Computed properties of TaNb3Sn2 (Amm2)

TaNb3Sn2 was built from Nb2Sn (I4/mmm) by replacing 25% of the Nb by Hf in an ordered pattern, then replacing Hf by Ta.

Method
Structure relaxed by r2SCAN in our DFT code. Relaxed separately: PBEsol (our DFT code), the machine-learned potential PET-OMat-S and SCAN+rVV10 (VASP).

Computing times, on virtual CPUs of a shared AMD EPYC server
Method | k-points | One run
r2SCAN (our DFT code) | 8×8×8 | 1.7 min on 1 CPU
PBEsol (our DFT code) | 8×8×8 | 67 s on 1 CPU
LAK (VASP) | 8×8×8 | not given
SCAN+rVV10 (VASP) | 8×8×8 | not given
PET-OMat-S | n/a | under 1 s on 1 CPU
One run is the wall time to compute the 6-atom cell from scratch, at fixed geometry with those k-points, plus any analysis of its bands, orbitals and charges, which differs between methods.

SCAN+rVV10 is the meta-GGA SCAN with nonlocal correlation for dispersion forces. The density of states is a broadened average over interpolated bands, and can be 20% or more from the value at the Fermi level itself.

Structure
The crystal is orthorhombic (Amm2). Its primitive cell in fractional coordinates:
a, b, c = 5.02, 5.018, 5.195 Å; α, β, γ = 90°, 118.89°, 90°
Ta 0.1735 0.5 0.347
Nb 0.6738 0 0.3477
Nb 0.3263 0 0.6525
Nb 0.8265 0.5 0.653
Sn 0.9999 0 0.9999
Sn 0.5 0.5 0.9999

Properties
Property | r2SCAN | PBEsol | PET-OMat-S | SCAN+rVV10
Formation energy (eV/atom) | −0.156 | −0.168 | −0.111 | −0.201
Volume per atom (Å³) | 19.10 | 18.68 | 19.37 | 18.79
Bulk modulus (GPa) | n/a | 169 | 151 | n/a
Density of states at E_F (states/eV per atom) | 0.41 | 0.48 | n/a | 0.41
Shear modulus (GPa) | n/a | 87 | 75 | n/a
Debye temperature from elasticity (K) | n/a | 363 | 340 | n/a
Highest phonon at Γ (cm⁻¹) | 217 | 216 | 208 | n/a

It has no band gap in r2SCAN, and the states at the Fermi level are mainly Nb d and Ta d.

Stability
At 0 K, r2SCAN finds no imaginary vibration at the zone centre.